Relaxed structures: HfZrO4

In HfZrO4, every Hf atom was replaced by Ti, Sn or W. Each began in the structure of HfZrO4, and the atoms and the lattice relaxed within its symmetry.

HfZrO4 (Pc), relaxed in PBE (VASP):
{"group": "Pc", "cell": {"a": 5.166, "b": 5.217, "c": 5.351, "beta": 99.66}, "sites": [["Hf", "2a", 0.7234, 0.2933, 0.2922], ["O", "2a", 0.0648, 0.0801, 0.3466], ["O", "2a", 0.4523, 0.4925, 0.9777], ["O", "2a", 0.5525, 0.0065, 0.0243], ["O", "2a", 0.9321, 0.4241, 0.6491], ["Zr", "2a", 0.275, 0.2072, 0.7102]]}

ZrTiO4 (Pc), relaxed in PBE (VASP):
{"group": "Pc", "cell": {"a": 4.999, "b": 5.001, "c": 5.413, "beta": 96.33}, "sites": [["O", "2a", 0.0489, 0.0467, 0.389], ["O", "2a", 0.4342, 0.4421, 0.4046], ["O", "2a", 0.5533, 0.0501, 0.0527], ["O", "2a", 0.9207, 0.4555, 0.6371], ["Ti", "2a", 0.7546, 0.2793, 0.3009], ["Zr", "2a", 0.2883, 0.217, 0.7157]]}

ZrSnO4 (Pc), relaxed in PBE (VASP):
{"group": "Pc", "cell": {"a": 5.211, "b": 5.072, "c": 5.556, "beta": 94.79}, "sites": [["O", "2a", 0.0673, 0.0332, 0.3956], ["O", "2a", 0.4243, 0.4559, 0.4047], ["O", "2a", 0.5534, 0.0286, 0.0471], ["O", "2a", 0.9286, 0.4503, 0.6258], ["Sn", "2a", 0.7506, 0.2625, 0.3147], ["Zr", "2a", 0.2759, 0.2266, 0.7121]]}

ZrWO4 (Pc), relaxed in PBE (VASP):
{"group": "Pc", "cell": {"a": 5.091, "b": 5.074, "c": 5.373, "beta": 102.37}, "sites": [["O", "2a", 0.0513, 0.075, 0.353], ["O", "2a", 0.446, 0.4987, 0.9866], ["O", "2a", 0.5757, 0.0004, 0.5185], ["O", "2a", 0.9209, 0.434, 0.6333], ["W", "2a", 0.7192, 0.2958, 0.2978], ["Zr", "2a", 0.287, 0.1959, 0.7108]]}

ZrTiO4 (Pc), held on the lattice of HfZrO4, relaxed in PBE (VASP):
{"group": "Pc", "cell": {"a": 5.166, "b": 5.217, "c": 5.352, "beta": 99.66}, "sites": [["O", "2a", 0.0455, 0.0724, 0.3638], ["O", "2a", 0.4588, 0.4591, 0.4326], ["O", "2a", 0.5295, 0.06, 0.0683], ["O", "2a", 0.9338, 0.4431, 0.635], ["Ti", "2a", 0.749, 0.3078, 0.2838], ["Zr", "2a", 0.2834, 0.2081, 0.7165]]}
